Relaxed structures: MoO3

In MoO3, one Mo atom in 8 was replaced by Gd or Er. All runs used one cell of 32 atoms, in which the atoms and the lattice relaxed.

MoO3 (P21/m), relaxed in rVV10 (our DFT code):
{"group": "P2_1/m", "cell": {"a": 3.944, "b": 3.715, "c": 7.243, "beta": 103.37}, "sites": [["Mo", "2e", 0.1647, 0.25, 0.2108], ["O", "2e", 0.0559, 0.75, 0.1334], ["O", "2e", 0.2263, 0.25, 0.4498], ["O", "2e", 0.4048, 0.75, 0.822]]}

MoO3 (P21/m), relaxed in BEEF-vdW (VASP) (doubtful: it relaxed to a cell whose proportions differ from the given one's by over 8%):
{"group": "P2_1/m", "cell": {"a": 4.018, "b": 3.685, "c": 7.884, "beta": 102.58}, "sites": [["Mo", "2e", 0.1653, 0.25, 0.1961], ["O", "2e", 0.0515, 0.75, 0.1235], ["O", "2e", 0.2116, 0.25, 0.4131], ["O", "2e", 0.4148, 0.75, 0.83]]}

Gd substituting for Mo in MoO3 (P21/m), 1 in 8, spin-polarized, relaxed in rVV10 (our DFT code):
32
Lattice="0 -7.4675 0 2.0336 -3.7338 6.9773 -7.9709 3.7338 0.262" pbc="T T T"
O 0.112 -6.571 0.727
O 0.112 -2.763 0.727
O -3.987 -2.799 1.052
O -3.987 0.932 1.052
O -1.892 -0.933 1.203
O -5.838 -4.667 1.342
O -5.629 -0.933 1.297
Mo 0.347 -0.933 1.281
O -2.018 -4.667 1.51
Mo -3.624 -0.933 1.621
Mo -3.779 -4.667 1.674
Gd 0.307 -4.667 1.948
O 0.144 -8.401 2.977
O -3.658 -0.933 3.318
O -4.012 -4.667 3.353
O -1.871 -6.444 3.989
O -1.871 -2.89 3.989
O -6.375 -2.43 4.039
O -6.375 0.563 4.039
O -0.298 -4.667 4.143
O -3.999 -6.559 5.687
Mo -2.25 -6.528 5.663
O -3.999 -2.775 5.687
Mo -2.25 -2.806 5.663
Mo -6.286 -6.529 5.751
O -5.868 -4.667 5.848
Mo -6.286 -2.805 5.751
O 0.005 -6.657 5.941
O 0.005 -2.678 5.941
O -1.978 -8.401 6.164
O -1.957 -4.667 6.187
O -5.941 -0.933 6.261

Gd substituting for Mo in MoO3 (P21/m), 1 in 8, spin-polarized, relaxed in r2SCAN+rVV10 (our DFT code):
32
Lattice="0 -7.3847 0 2.0324 -3.6923 6.8108 -7.9219 3.6923 0.2428" pbc="T T T"
O 0.112 -6.5 0.711
O 0.112 -2.731 0.711
O -3.973 -2.761 1.002
O -3.973 0.915 1.002
O -5.62 -0.923 1.222
O -1.876 -0.923 1.176
O -5.803 -4.615 1.301
Mo 0.362 -0.923 1.253
O -2.013 -4.615 1.45
Mo -3.75 -4.615 1.602
Mo -3.587 -0.923 1.55
Gd 0.268 -4.615 1.925
O 0.14 -8.308 2.926
O -3.665 -0.923 3.224
O -3.987 -4.615 3.258
O -1.84 -6.368 3.873
O -1.84 -2.863 3.873
O -6.326 -2.398 3.921
O -6.326 0.552 3.921
O -0.177 -4.615 4.167
O -3.965 -6.482 5.534
Mo -2.241 -6.458 5.516
Mo -2.241 -2.773 5.516
O -3.965 -2.749 5.534
Mo -6.247 -6.451 5.613
Mo -6.247 -2.78 5.613
O -5.814 -4.615 5.719
O 0.016 -6.604 5.8
O 0.016 -2.626 5.8
O -1.965 -8.308 6.017
O -1.92 -4.615 6.024
O -5.896 -0.923 6.106
